Crystal record: WV2S4Se2 (P-6m2)

This crystal was modelled from WMo2S4Se2 (P-6m2) by replacing Mo by Ta, then replacing Ta by V.

Structure relaxed by r2SCAN+D3(BJ) in the program VASP. Also run on that structure: the hybrid HSE06+D3(BJ) (VASP). Relaxed separately: rev-vdW-DF2 (VASP).

Computing times, on virtual CPUs of a shared Intel Xeon server
Method | k-points | One run
r2SCAN+D3(BJ) (VASP) | 11×11×2 | not given
r2SCAN+D3(BJ) (GPAW) | 11×11×2 | 3.9 min on 8 CPUs
rev-vdW-DF2 (VASP) | 11×11×2 | not given
mBEEF (VASP) | 11×11×2 | not given
HSE06+D3(BJ) (VASP) | 10×10×2 | not given
PBEsol+DMFT (w2dynamics) | 12×12×2 | not given
One run is the wall time to compute the 9-atom cell from scratch, at fixed geometry with those k-points, plus any analysis of its bands, orbitals and charges, which differs between methods. HSE06+D3(BJ) (VASP) takes its exact exchange from every second k-point along each axis. DMFT's k-points and times are for primitive cells, which can have fewer atoms, and one run covers its bands and all the iterations of its loop.

A machine-learned potential finds that this structure, once disturbed, distorts and gains at least 9 meV per atom. r2SCAN+D3(BJ) tends to overstate a metal's moments. The formation energy's elemental references include the S8 molecule. HSE06+D3(BJ) tends to make a metal's bands too wide and its moments too large, so a GGA is often nearer to measurement. The density of states is a broadened average over interpolated bands, and can be 20% or more from the value at the Fermi level itself. The spins were started parallel, and another order may lie lower.

data_WV2S4Se2
_symmetry_space_group_name_H-M 'P-6m2'
_symmetry_Int_Tables_number 187
_cell_length_a 3.217
_cell_length_b 3.217
_cell_length_c 19.065
_cell_angle_alpha 90
_cell_angle_beta 90
_cell_angle_gamma 120
loop_
_atom_site_label
_atom_site_fract_x
_atom_site_fract_y
_atom_site_fract_z
S1 0.6667 0.3333 0.2519
S2 0.6667 0.3333 0.4058
Se1 0 0 0.089
V1 0 0 0.3289
W1 0.6667 0.3333 0

Formation energy (eV/atom): r2SCAN+D3(BJ) gives −0.921, rev-vdW-DF2 gives −0.861
Spin moment per atom (μB): r2SCAN+D3(BJ) gives 0.21, HSE06+D3(BJ) gives 0.23, rev-vdW-DF2 gives 0.16
Volume per atom (Å³): r2SCAN+D3(BJ) gives 18.99, rev-vdW-DF2 gives 18.64
Density of states at E_F (states/eV per atom): r2SCAN+D3(BJ) gives 0.23, HSE06+D3(BJ) gives 0.05, rev-vdW-DF2 gives 0.49

It has no band gap in r2SCAN+D3(BJ), and the states at the Fermi level are mainly V d. It has none in HSE06+D3(BJ) either. Dynamical mean-field theory (PBEsol+DMFT in w2dynamics; U = 4.9 eV and J = 0.64 eV on V d; a static U of 3 eV on S p and 3 eV on Se p) describes the paramagnet at 600 K. Such results depend on U and J, and some true Mott insulators stay metals. The paramagnet is a metal whose quasiparticles are damped, so its mass enhancement is rough. It has a mass enhancement of 1.5 and no large unscreened d moment.